Relaxed structures: MnN2O6

In MnN2O6, one Mn atom in 4 was replaced by Cr, Fe or Ag. All runs used one cell of 36 atoms, in which the atoms and the lattice relaxed.

MnN2O6 (Pa-3), spin-polarized, relaxed in PBEsol (VASP):
{"group": "Pa-3", "cell": {"a": 7.642}, "sites": [["Mn", "4a", 0, 0, 0], ["N", "8c", 0.1751, 0.6751, 0.8249], ["O", "24d", 0.0555, 0.7117, 0.3181]]}

Cr substituting for Mn in MnN2O6 (Pa-3), 1 in 4, spin-polarized, relaxed in PBEsol (VASP):
{"group": "R-3", "cell": {"a": 10.818, "c": 12.782}, "sites": [["Cr", "3b", 0, 0, 0.5], ["Mn", "9d", 0, 0.5, 0.5], ["N", "6c", 0, 0, 0.1752], ["N", "18f", 0.0553, 0.5991, 0.2642], ["O", "18f", 0.0056, 0.8865, 0.1753], ["O", "18f", 0.0196, 0.6407, 0.1839], ["O", "18f", 0.0274, 0.4514, 0.6587], ["O", "18f", 0.0609, 0.9042, 0.602]]}

Fe substituting for Mn in MnN2O6 (Pa-3), 1 in 4, spin-polarized, relaxed in PBEsol (VASP):
{"group": "R-3", "cell": {"a": 10.827, "c": 13.022}, "sites": [["Fe", "3b", 0, 0, 0.5], ["Mn", "9d", 0, 0.5, 0.5], ["N", "6c", 0, 0, 0.1754], ["N", "18f", 0.0517, 0.5989, 0.2701], ["O", "18f", 0.0058, 0.8867, 0.1755], ["O", "18f", 0.0178, 0.6406, 0.1903], ["O", "18f", 0.0312, 0.4444, 0.6539], ["O", "18f", 0.0662, 0.902, 0.6079]]}

Ag substituting for Mn in MnN2O6 (Pa-3), 1 in 4, spin-polarized, relaxed in PBEsol (VASP):
{"group": "R-3", "cell": {"a": 10.776, "c": 13.499}, "sites": [["Ag", "3a", 0, 0, 0], ["Mn", "9e", 0, 0.5, 0], ["N", "6c", 0, 0, 0.32], ["N", "18f", 0.039, 0.5943, 0.788], ["O", "18f", 0.0048, 0.6347, 0.7098], ["O", "18f", 0.0087, 0.8878, 0.6801], ["O", "18f", 0.0412, 0.4345, 0.1357], ["O", "18f", 0.0841, 0.8982, 0.1242]]}
